Relaxed structures: CdHgZn3Se5

In CdHgZn3Se5, every Se atom was replaced by S or Te. Each began in the structure of CdHgZn3Se5, and the atoms and the lattice relaxed within its symmetry.

CdHgZn3Se5 (Imm2), relaxed in r2SCAN (our DFT code):
{"group": "Imm2", "cell": {"a": 4.121, "b": 4.121, "c": 29.611}, "sites": [["Cd", "2a", 0, 0, 0.498], ["Hg", "2a", 0, 0, 0.7018], ["Se", "2b", 0, 0.5, 0.0535], ["Se", "2b", 0, 0.5, 0.2585], ["Se", "2b", 0, 0.5, 0.4425], ["Se", "2b", 0, 0.5, 0.6451], ["Se", "2b", 0, 0.5, 0.8504], ["Zn", "2a", 0, 0, 0.0995], ["Zn", "2a", 0, 0, 0.3041], ["Zn", "2a", 0, 0, 0.8966]]}

CdHgZn3Se5 (Imm2), relaxed in LDA (CP2K):
{"group": "Imm2", "cell": {"a": 4.065, "b": 4.065, "c": 29.134}, "sites": [["Cd", "2b", 0, 0.5, 0.502], ["Hg", "2b", 0, 0.5, 0.2982], ["Se", "2a", 0, 0, 0.0575], ["Se", "2a", 0, 0, 0.2417], ["Se", "2a", 0, 0, 0.4464], ["Se", "2a", 0, 0, 0.6497], ["Se", "2a", 0, 0, 0.8548], ["Zn", "2b", 0, 0.5, 0.1034], ["Zn", "2b", 0, 0.5, 0.696], ["Zn", "2b", 0, 0.5, 0.9005]]}

CdHgZn3S5 (Imm2), relaxed in PBEsol (our DFT code):
{"group": "Imm2", "cell": {"a": 3.902, "b": 3.902, "c": 28.075}, "sites": [["Cd", "2a", 0, 0, 0.4979], ["Hg", "2a", 0, 0, 0.7019], ["S", "2b", 0, 0.5, 0.0538], ["S", "2b", 0, 0.5, 0.2591], ["S", "2b", 0, 0.5, 0.442], ["S", "2b", 0, 0.5, 0.6448], ["S", "2b", 0, 0.5, 0.8504], ["Zn", "2a", 0, 0, 0.0994], ["Zn", "2a", 0, 0, 0.3044], ["Zn", "2a", 0, 0, 0.8963]]}

CdHgZn3S5 (Imm2), relaxed in LDA (CP2K):
{"group": "Imm2", "cell": {"a": 3.868, "b": 3.868, "c": 27.91}, "sites": [["Cd", "2a", 0, 0, 0.4978], ["Hg", "2a", 0, 0, 0.7021], ["S", "2b", 0, 0.5, 0.0543], ["S", "2b", 0, 0.5, 0.2593], ["S", "2b", 0, 0.5, 0.4414], ["S", "2b", 0, 0.5, 0.6449], ["S", "2b", 0, 0.5, 0.8502], ["Zn", "2a", 0, 0, 0.0997], ["Zn", "2a", 0, 0, 0.3044], ["Zn", "2a", 0, 0, 0.896]]}

CdHgZn3Te5 (Imm2), relaxed in PBEsol (our DFT code):
{"group": "Imm2", "cell": {"a": 4.401, "b": 4.402, "c": 31.331}, "sites": [["Cd", "2b", 0, 0.5, 0.4984], ["Hg", "2b", 0, 0.5, 0.7015], ["Te", "2a", 0, 0, 0.0532], ["Te", "2a", 0, 0, 0.2566], ["Te", "2a", 0, 0, 0.4437], ["Te", "2a", 0, 0, 0.6464], ["Te", "2a", 0, 0, 0.8501], ["Zn", "2b", 0, 0.5, 0.0999], ["Zn", "2b", 0, 0.5, 0.303], ["Zn", "2b", 0, 0.5, 0.8971]]}

CdHgZn3Te5 (Imm2), relaxed in LDA (CP2K):
{"group": "Imm2", "cell": {"a": 4.373, "b": 4.373, "c": 31.147}, "sites": [["Cd", "2b", 0, 0.5, 0.4984], ["Hg", "2b", 0, 0.5, 0.7015], ["Te", "2a", 0, 0, 0.0533], ["Te", "2a", 0, 0, 0.2568], ["Te", "2a", 0, 0, 0.4435], ["Te", "2a", 0, 0, 0.6463], ["Te", "2a", 0, 0, 0.8501], ["Zn", "2b", 0, 0.5, 0.0999], ["Zn", "2b", 0, 0.5, 0.3031], ["Zn", "2b", 0, 0.5, 0.897]]}

CdHgZn3S5 (Imm2), held on the lattice of CdHgZn3Se5, relaxed in r2SCAN (our DFT code):
{"group": "Imm2", "cell": {"a": 4.121, "b": 4.122, "c": 29.612}, "sites": [["Cd", "2b", 0, 0.5, 0.4978], ["Hg", "2b", 0, 0.5, 0.7019], ["S", "2a", 0, 0, 0.0535], ["S", "2a", 0, 0, 0.2591], ["S", "2a", 0, 0, 0.4422], ["S", "2a", 0, 0, 0.6447], ["S", "2a", 0, 0, 0.8505], ["Zn", "2b", 0, 0.5, 0.0993], ["Zn", "2b", 0, 0.5, 0.3045], ["Zn", "2b", 0, 0.5, 0.8964]]}

CdHgZn3S5 (Imm2), held on the lattice of CdHgZn3Se5, relaxed in PBEsol (our DFT code):
{"group": "Imm2", "cell": {"a": 4.098, "b": 4.098, "c": 29.352}, "sites": [["Cd", "2b", 0, 0.5, 0.4979], ["Hg", "2b", 0, 0.5, 0.7018], ["S", "2a", 0, 0, 0.0535], ["S", "2a", 0, 0, 0.2587], ["S", "2a", 0, 0, 0.4424], ["S", "2a", 0, 0, 0.645], ["S", "2a", 0, 0, 0.8504], ["Zn", "2b", 0, 0.5, 0.0994], ["Zn", "2b", 0, 0.5, 0.3042], ["Zn", "2b", 0, 0.5, 0.8966]]}

CdHgZn3S5 (Imm2), held on the lattice of CdHgZn3Se5, relaxed in LDA (CP2K):
{"group": "Imm2", "cell": {"a": 4.065, "b": 4.065, "c": 29.135}, "sites": [["Cd", "2b", 0, 0.5, 0.5021], ["Hg", "2b", 0, 0.5, 0.298], ["S", "2a", 0, 0, 0.0583], ["S", "2a", 0, 0, 0.241], ["S", "2a", 0, 0, 0.4459], ["S", "2a", 0, 0, 0.6498], ["S", "2a", 0, 0, 0.855], ["Zn", "2b", 0, 0.5, 0.1039], ["Zn", "2b", 0, 0.5, 0.6957], ["Zn", "2b", 0, 0.5, 0.9003]]}
